Relaxed structures: MnFeCo3Pd3

Biaxial strain was applied to MnFeCo3Pd3 in the (001) plane. Positive strain is tensile. Indices refer to the conventional cell of the ordered crystal (P4mm). The atoms and the rest of the lattice relaxed, so that the only stress is the imposed one.

MnFeCo3Pd3 (P4mm), spin-polarized, relaxed in PBE (Quantum ESPRESSO):
{"group": "P4mm", "cell": {"a": 3.857, "c": 7.127}, "sites": [["Co", "1b", 0.5, 0.5, 0.0274], ["Co", "2c", 0, 0.5, 0.2272], ["Fe", "1a", 0, 0, 0.021], ["Mn", "1a", 0, 0, 0.4802], ["Pd", "1b", 0.5, 0.5, 0.4834], ["Pd", "2c", 0, 0.5, 0.7667]]}

MnFeCo3Pd3 (P4mm), -0.8% biaxial strain in the (001) plane, spin-polarized, relaxed in PBE (Quantum ESPRESSO):
{"group": "P4mm", "cell": {"a": 3.826, "c": 7.216}, "sites": [["Co", "1b", 0.5, 0.5, 0.0256], ["Co", "2c", 0, 0.5, 0.2286], ["Fe", "1a", 0, 0, 0.0202], ["Mn", "1a", 0, 0, 0.4806], ["Pd", "1b", 0.5, 0.5, 0.4839], ["Pd", "2c", 0, 0.5, 0.7662]]}

MnFeCo3Pd3 (P4mm), +0.8% biaxial strain in the (001) plane, spin-polarized, relaxed in PBE (Quantum ESPRESSO):
{"group": "P4mm", "cell": {"a": 3.888, "c": 7.045}, "sites": [["Co", "1b", 0.5, 0.5, 0.0287], ["Co", "2c", 0, 0.5, 0.2263], ["Fe", "1a", 0, 0, 0.0216], ["Mn", "1a", 0, 0, 0.4801], ["Pd", "1b", 0.5, 0.5, 0.4829], ["Pd", "2c", 0, 0.5, 0.7671]]}

MnFeCo3Pd3 (P4mm), +1.6% biaxial strain in the (001) plane, spin-polarized, relaxed in PBE (Quantum ESPRESSO):
{"group": "P4mm", "cell": {"a": 3.919, "c": 6.96}, "sites": [["Co", "1b", 0.5, 0.5, 0.0299], ["Co", "2c", 0, 0.5, 0.2254], ["Fe", "1a", 0, 0, 0.0223], ["Mn", "1a", 0, 0, 0.48], ["Pd", "1b", 0.5, 0.5, 0.4822], ["Pd", "2c", 0, 0.5, 0.7674]]}

MnFeCo3Pd3 (P4mm), +1.6% biaxial strain in the (001) plane, other dimensions held, spin-polarized, relaxed in PBE (Quantum ESPRESSO):
{"group": "P4mm", "cell": {"a": 3.919, "c": 7.128}, "sites": [["Co", "1b", 0.5, 0.5, 0.0297], ["Co", "2c", 0, 0.5, 0.225], ["Fe", "1a", 0, 0, 0.0215], ["Mn", "1a", 0, 0, 0.4804], ["Pd", "1b", 0.5, 0.5, 0.4827], ["Pd", "2c", 0, 0.5, 0.7679]]}
